Relaxed structures: FeIrPt6

In FeIrPt6, one Fe atom in 4 was replaced by Al, Mn or Co. All runs used one cell of 32 atoms, in which the atoms and the lattice relaxed.

FeIrPt6 (C2/m), spin-polarized, relaxed in PBEsol:
{"group": "C2/m", "cell": {"a": 5.458, "b": 5.457, "c": 8.273, "beta": 109.25}, "sites": [["Fe", "2a", 0, 0, 0], ["Ir", "2b", 0, 0.5, 0], ["Pt", "4i", 0.2474, 0.5, 0.4949], ["Pt", "8j", 0.1313, 0.25, 0.7622]]}

FeIrPt6 (C2/m), spin-polarized, relaxed in r2SCAN:
{"group": "C2/m", "cell": {"a": 5.486, "b": 5.486, "c": 8.35, "beta": 109.17}, "sites": [["Fe", "2a", 0, 0, 0], ["Ir", "2b", 0, 0.5, 0], ["Pt", "4i", 0.2467, 0.5, 0.4934], ["Pt", "8j", 0.131, 0.25, 0.7623]]}

Al substituting for Fe in FeIrPt6 (C2/m), 1 in 4, spin-polarized, relaxed in PBEsol:
{"group": "C2/m", "cell": {"a": 10.913, "b": 10.911, "c": 8.293, "beta": 109.21}, "sites": [["Al", "2a", 0, 0, 0], ["Fe", "2b", 0, 0.5, 0], ["Fe", "4e", 0.25, 0.25, 0], ["Ir", "4g", 0, 0.2523, 0], ["Ir", "4i", 0.2477, 0.5, 0.0001], ["Pt", "4i", 0.1263, 0, 0.5055], ["Pt", "4i", 0.1265, 0.5, 0.5057], ["Pt", "8j", 0.0656, 0.3749, 0.7612], ["Pt", "8j", 0.0657, 0.1251, 0.7623], ["Pt", "8j", 0.1235, 0.2499, 0.4939], ["Pt", "8j", 0.1843, 0.125, 0.2376], ["Pt", "8j", 0.1848, 0.3748, 0.239]]}

Al substituting for Fe in FeIrPt6 (C2/m), 1 in 4, spin-polarized, relaxed in r2SCAN:
{"group": "C2/m", "cell": {"a": 10.968, "b": 10.967, "c": 8.361, "beta": 109.15}, "sites": [["Al", "2a", 0, 0, 0], ["Fe", "2b", 0, 0.5, 0], ["Fe", "4e", 0.25, 0.25, 0], ["Ir", "4g", 0, 0.2516, 0], ["Ir", "4i", 0.2484, 0.5, 0.0002], ["Pt", "4i", 0.1267, 0, 0.5071], ["Pt", "4i", 0.1269, 0.5, 0.507], ["Pt", "8j", 0.0655, 0.1249, 0.7627], ["Pt", "8j", 0.0657, 0.3748, 0.7616], ["Pt", "8j", 0.1232, 0.2499, 0.4928], ["Pt", "8j", 0.184, 0.1248, 0.2372], ["Pt", "8j", 0.1847, 0.3748, 0.2385]]}

Mn substituting for Fe in FeIrPt6 (C2/m), 1 in 4, spin-polarized, relaxed in PBEsol:
{"group": "C2/m", "cell": {"a": 10.917, "b": 10.917, "c": 8.277, "beta": 109.24}, "sites": [["Fe", "2b", 0, 0.5, 0], ["Fe", "4e", 0.25, 0.25, 0], ["Ir", "4g", 0, 0.2512, 0], ["Ir", "4i", 0.2488, 0.5, 0.0001], ["Mn", "2a", 0, 0, 0], ["Pt", "4i", 0.1262, 0, 0.5048], ["Pt", "4i", 0.1264, 0.5, 0.5056], ["Pt", "8j", 0.0655, 0.3751, 0.7618], ["Pt", "8j", 0.0658, 0.1252, 0.7621], ["Pt", "8j", 0.1236, 0.25, 0.4947], ["Pt", "8j", 0.1844, 0.3751, 0.2384], ["Pt", "8j", 0.1845, 0.1252, 0.2378]]}

Mn substituting for Fe in FeIrPt6 (C2/m), 1 in 4, spin-polarized, relaxed in r2SCAN:
{"group": "C2/m", "cell": {"a": 10.975, "b": 10.976, "c": 8.361, "beta": 109.16}, "sites": [["Fe", "2b", 0, 0.5, 0], ["Fe", "4e", 0.25, 0.25, 0], ["Ir", "4g", 0, 0.2522, 0], ["Ir", "4i", 0.2478, 0.5, 0.0003], ["Mn", "2a", 0, 0, 0], ["Pt", "4i", 0.1265, 0, 0.5057], ["Pt", "4i", 0.1267, 0.5, 0.5071], ["Pt", "8j", 0.0655, 0.3751, 0.7618], ["Pt", "8j", 0.066, 0.1256, 0.7615], ["Pt", "8j", 0.1232, 0.25, 0.4928], ["Pt", "8j", 0.1846, 0.3751, 0.2387], ["Pt", "8j", 0.185, 0.1255, 0.238]]}

Co substituting for Fe in FeIrPt6 (C2/m), 1 in 4, spin-polarized, relaxed in PBEsol:
{"group": "C2/m", "cell": {"a": 10.907, "b": 10.907, "c": 8.269, "beta": 109.24}, "sites": [["Co", "2a", 0, 0, 0], ["Fe", "2b", 0, 0.5, 0], ["Fe", "4e", 0.25, 0.25, 0], ["Ir", "4g", 0, 0.2496, 0], ["Ir", "4i", 0.2496, 0, 0.0001], ["Pt", "4i", 0.1263, 0.5, 0.5053], ["Pt", "4i", 0.1263, 0, 0.5048], ["Pt", "8j", 0.0655, 0.1249, 0.7622], ["Pt", "8j", 0.0656, 0.3751, 0.7625], ["Pt", "8j", 0.1239, 0.2501, 0.4956], ["Pt", "8j", 0.1842, 0.1249, 0.2377], ["Pt", "8j", 0.1842, 0.3751, 0.2376]]}

Co substituting for Fe in FeIrPt6 (C2/m), 1 in 4, spin-polarized, relaxed in r2SCAN:
{"group": "C2/m", "cell": {"a": 10.964, "b": 10.966, "c": 8.348, "beta": 109.18}, "sites": [["Co", "2a", 0, 0, 0], ["Fe", "2b", 0, 0.5, 0], ["Fe", "4e", 0.25, 0.25, 0], ["Ir", "4g", 0, 0.2501, 0], ["Ir", "4i", 0.2499, 0.5, 0], ["Pt", "4i", 0.1264, 0, 0.5058], ["Pt", "4i", 0.1267, 0.5, 0.5069], ["Pt", "8j", 0.0655, 0.1249, 0.7622], ["Pt", "8j", 0.0656, 0.375, 0.7622], ["Pt", "8j", 0.1234, 0.25, 0.4938], ["Pt", "8j", 0.1843, 0.1249, 0.2376], ["Pt", "8j", 0.1845, 0.375, 0.238]]}
